Tetragonal Ti3NbMoGa3 from first principles

This crystal was derived from Ti3NbMoAl3 (P4mm; itself made from TaNbAl6 by substitution) by replacing Al by Ga.

Method
The geometry is from r2SCAN (our DFT code, 500 eV cutoff) under symmetry constraints. Values from the hybrid HSE06 (our DFT code), PBEsol (our DFT code) and the machine-learned potential SevenNet-l3i5 follow a separate relaxation.

Computing times, on virtual CPUs of a shared AMD EPYC server
Method | k-points | One run
r2SCAN (our DFT code) | 10×10×5 | 85 s on 1 CPU
r2SCAN (VASP) | 10×10×5 | not given
PBEsol (our DFT code) | 10×10×5 | 68 s on 1 CPU
rMS-RPBEl (VASP) | 10×10×5 | not given
r2SCAN (our DFT code, second run) | 10×10×5 | 55 s on 1 CPU
HSE12s (our DFT code) | 8×8×4 | 96 s on 6 CPUs
HSE06 (our DFT code) | 8×8×4 | 1.9 min on 4 CPUs
SevenNet-l3i5 | n/a | under 1 s on 1 CPU
One run is the wall time to compute the 8-atom cell from scratch, at fixed geometry with those k-points, plus any analysis of its bands, orbitals and charges, which differs between methods.

HSE06 tends to make a metal's bands too wide and its moments too large, so a GGA is often nearer to measurement. The density of states is a broadened average over interpolated bands, and can be 20% or more from the value at the Fermi level itself.

Structure
data_Ti3NbMoGa3
_symmetry_space_group_name_H-M 'P4mm'
_symmetry_Int_Tables_number 99
_cell_length_a 3.819
_cell_length_b 3.819
_cell_length_c 8.817
_cell_angle_alpha 90
_cell_angle_beta 90
_cell_angle_gamma 90
loop_
_atom_site_label
_atom_site_fract_x
_atom_site_fract_y
_atom_site_fract_z
Ga1 0.5 0.5 0.9732
Ga2 0 0.5 0.2592
Ti1 0 0 0.4859
Ti2 0 0.5 0.7456
Nb1 0 0 0.0304
Mo1 0.5 0.5 0.5009

Stability
At 0 K, SevenNet-l3i5 finds no imaginary vibration in a supercell of 32 atoms.

Properties
Property | Method and value
Formation energy (eV/atom) | r2SCAN gives −0.253, HSE06 gives −0.252, PBEsol gives −0.251, SevenNet-l3i5 gives −0.299
Volume per atom (Å³) | r2SCAN gives 16.07, HSE06 gives 16.02, PBEsol gives 15.71, SevenNet-l3i5 gives 16.27
Bulk modulus (GPa) | SevenNet-l3i5 gives 137
Density of states at E_F (states/eV per atom) | r2SCAN gives 0.99, HSE06 gives 0.61, PBEsol gives 1.05

It has no band gap in r2SCAN. It has none in HSE12s or HSE06 either.